Relaxed structures: Ti5In6

Films of Ti5In6 with (001) faces were cut to different thicknesses. Each has the bulk's composition, and bare surfaces. The in-plane lattice was held at the bulk's, and all atoms relaxed.

Ti5In6 (Immm), relaxed in PBEsol:
{"group": "Immm", "cell": {"a": 4.514, "b": 7.154, "c": 13.185}, "sites": [["In", "4h", 0, 0.204, 0.5], ["In", "8l", 0, 0.2801, 0.1528], ["Ti", "2a", 0, 0, 0], ["Ti", "4i", 0, 0, 0.2983], ["Ti", "4j", 0, 0.5, 0.3497]]}

Ti5In6 (Immm), relaxed in r2SCAN+D3(BJ):
{"group": "Immm", "cell": {"a": 4.527, "b": 7.162, "c": 13.223}, "sites": [["In", "4h", 0, 0.2033, 0.5], ["In", "8l", 0, 0.2812, 0.1523], ["Ti", "2a", 0, 0, 0], ["Ti", "4i", 0, 0, 0.2973], ["Ti", "4j", 0, 0.5, 0.3494]]}

The (001) surface of Ti5In6 (Immm), 6.6 Å film, relaxed in r2SCAN:
11
Lattice="7.218 0.0005 0 -0.0003 4.5494 0 0 0 18.3269" pbc="T T F"
Ti 0 0 6.572
In 1.754 2.275 6.803
In 5.464 2.275 6.803
Ti 3.609 0 7.399
In 1.418 0 9.163
In 5.8 0 9.163
Ti 3.609 2.275 9.163
Ti 3.609 0 10.928
In 1.754 2.275 11.524
In 5.464 2.275 11.524
Ti 0 0 11.755

The (001) surface of Ti5In6 (Immm), 6.6 Å film, relaxed in PBEsol:
11
Lattice="7.154 0.0004 0 -0.0003 4.5139 0 0 0 18.3269" pbc="T T F"
Ti 0 0 6.615
In 1.736 2.257 6.829
In 5.418 2.257 6.829
Ti 3.577 0 7.421
In 1.407 0 9.163
In 5.747 0 9.163
Ti 3.577 2.257 9.163
Ti 3.577 0 10.906
In 1.736 2.257 11.498
In 5.418 2.257 11.498
Ti 0 0 11.711

The (001) surface of Ti5In6 (Immm), 6.6 Å film, relaxed in r2SCAN+D3(BJ):
11
Lattice="7.1661 0.0004 0 -0.0003 4.5265 0 0 0 18.3269" pbc="T T F"
Ti 0 0 6.574
In 1.744 2.263 6.802
In 5.422 2.264 6.802
Ti 3.583 0 7.383
In 1.411 0 9.163
In 5.755 0 9.163
Ti 3.583 2.263 9.163
Ti 3.583 0 10.944
In 1.744 2.263 11.525
In 5.422 2.264 11.525
Ti 0 0 11.753

The (001) surface of Ti5In6 (Immm), 13.2 Å film, relaxed in r2SCAN:
22
Lattice="7.218 0.0005 0 -0.0003 4.5494 0 0 0 24.9153" pbc="T T F"
Ti 0 0 6.554
In 1.749 2.275 6.787
In 5.468 2.275 6.787
Ti 3.609 0 7.27
In 1.463 0 9.104
In 5.755 0 9.104
Ti 3.609 2.275 9.163
Ti 3.609 0 11.107
In 1.569 2.275 11.162
In 5.649 2.275 11.162
Ti 0 0 11.832
Ti 3.609 2.275 13.083
In 2.04 0 13.753
In 5.178 0 13.753
Ti 0 2.275 13.808
Ti 0 0 15.752
In 2.146 2.275 15.812
In 5.072 2.275 15.812
Ti 0 2.275 17.645
In 1.859 0 18.128
In 5.359 0 18.128
Ti 3.609 2.275 18.361

The (001) surface of Ti5In6 (Immm), 13.2 Å film, relaxed in PBEsol:
22
Lattice="7.154 0.0004 0 -0.0003 4.5139 0 0 0 24.9153" pbc="T T F"
Ti 0 0 6.615
In 1.729 2.257 6.862
In 5.425 2.257 6.862
Ti 3.577 0 7.329
In 1.446 0 9.139
In 5.708 0 9.139
Ti 3.577 2.257 9.197
Ti 3.577 0 11.109
In 1.557 2.257 11.178
In 5.596 2.257 11.178
Ti 0 0 11.829
Ti 3.577 2.257 13.086
In 2.019 0 13.737
In 5.134 0 13.737
Ti 0 2.257 13.806
Ti 0 0 15.718
In 2.131 2.257 15.776
In 5.023 2.257 15.776
Ti 0 2.257 17.586
In 1.848 0 18.054
In 5.306 0 18.054
Ti 3.577 2.257 18.301

The (001) surface of Ti5In6 (Immm), 13.2 Å film, relaxed in r2SCAN+D3(BJ):
22
Lattice="7.1661 0.0004 0 -0.0003 4.5265 0 0 0 24.9153" pbc="T T F"
Ti 0 0 6.569
In 1.739 2.263 6.803
In 5.427 2.264 6.803
Ti 3.583 0 7.28
In 1.451 0 9.117
In 5.715 0 9.117
Ti 3.583 2.263 9.176
Ti 3.583 0 11.117
In 1.555 2.263 11.163
In 5.611 2.264 11.163
Ti 0 0 11.836
Ti 3.583 2.263 13.079
In 2.028 0 13.752
In 5.138 0 13.752
Ti 0 2.263 13.799
Ti 0 0 15.739
In 2.131 2.263 15.798
In 5.034 2.264 15.798
Ti 0 2.263 17.635
In 1.844 0 18.112
In 5.322 0 18.112
Ti 3.583 2.263 18.346

The (001) surface of Ti5In6 (Immm), 19.8 Å film, relaxed in r2SCAN:
33
Lattice="7.218 0.0005 0 -0.0003 4.5494 0 0 0 31.5036" pbc="T T F"
Ti 0 0 6.514
In 1.747 2.275 6.755
In 5.47 2.275 6.755
Ti 3.609 0 7.237
In 1.463 0 9.069
In 5.755 0 9.069
Ti 3.609 2.275 9.132
Ti 3.609 0 11.076
In 1.57 2.275 11.131
In 5.648 2.275 11.131
Ti 0 0 11.791
Ti 3.609 2.275 13.053
In 2.026 0 13.719
In 5.192 0 13.719
Ti 0 2.275 13.757
Ti 0 0 15.752
In 2.143 2.275 15.752
In 5.074 2.275 15.752
Ti 0 2.275 17.747
In 2.026 0 17.785
In 5.192 0 17.785
Ti 3.609 2.275 18.451
Ti 0 0 19.713
Ti 3.609 0 20.428
In 1.57 2.275 20.373
In 5.648 2.275 20.373
In 1.463 0 22.435
In 5.755 0 22.435
Ti 3.609 2.275 22.371
Ti 3.609 0 24.267
In 1.747 2.275 24.749
In 5.47 2.275 24.749
Ti 0 0 24.989

The (001) surface of Ti5In6 (Immm), 19.8 Å film, relaxed in PBEsol:
33
Lattice="7.154 0.0006 0 -0.0002 4.5139 0 0 0 31.5036" pbc="T T F"
Ti 0 0 6.609
In 1.726 2.257 6.863
In 5.427 2.257 6.863
Ti 3.577 0 7.324
In 1.447 0 9.137
In 5.707 0 9.137
Ti 3.577 2.257 9.199
Ti 3.577 0 11.113
In 1.559 2.257 11.177
In 5.595 2.257 11.177
Ti 0 0 11.822
Ti 3.577 2.257 13.088
In 2.007 0 13.737
In 5.147 0 13.737
Ti 0 2.257 13.781
Ti 0 0 15.752
In 2.122 2.257 15.752
In 5.032 2.257 15.752
Ti 0 2.257 17.722
In 2.007 0 17.767
In 5.147 0 17.767
Ti 3.577 2.257 18.415
Ti 0 0 19.682
In 1.559 2.257 20.326
In 5.595 2.257 20.326
Ti 3.577 0 20.39
Ti 3.577 2.257 22.305
In 1.447 0 22.367
In 5.707 0 22.367
Ti 3.577 0 24.18
In 1.726 2.257 24.64
In 5.427 2.257 24.64
Ti 0 0 24.895

The (001) surface of Ti5In6 (Immm), 19.8 Å film, relaxed in r2SCAN+D3(BJ):
33
Lattice="7.1661 0.0004 0 -0.0003 4.5265 0 0 0 31.5036" pbc="T T F"
Ti 0 0 6.551
In 1.736 2.263 6.794
In 5.429 2.264 6.794
Ti 3.583 0 7.269
In 1.451 0 9.104
In 5.715 0 9.104
Ti 3.583 2.263 9.167
Ti 3.583 0 11.105
In 1.556 2.263 11.153
In 5.61 2.264 11.153
Ti 0 0 11.817
Ti 3.583 2.263 13.067
In 2.016 0 13.736
In 5.151 0 13.736
Ti 0 2.263 13.768
Ti 0 0 15.752
In 2.129 2.263 15.752
In 5.037 2.264 15.752
Ti 0 2.263 17.736
In 2.016 0 17.767
In 5.151 0 17.767
Ti 3.583 2.263 18.436
Ti 0 0 19.687
Ti 3.583 0 20.399
In 1.556 2.263 20.351
In 5.61 2.264 20.351
Ti 3.583 2.263 22.336
In 1.451 0 22.4
In 5.715 0 22.4
Ti 3.583 0 24.235
In 1.736 2.263 24.709
In 5.429 2.264 24.709
Ti 0 0 24.953
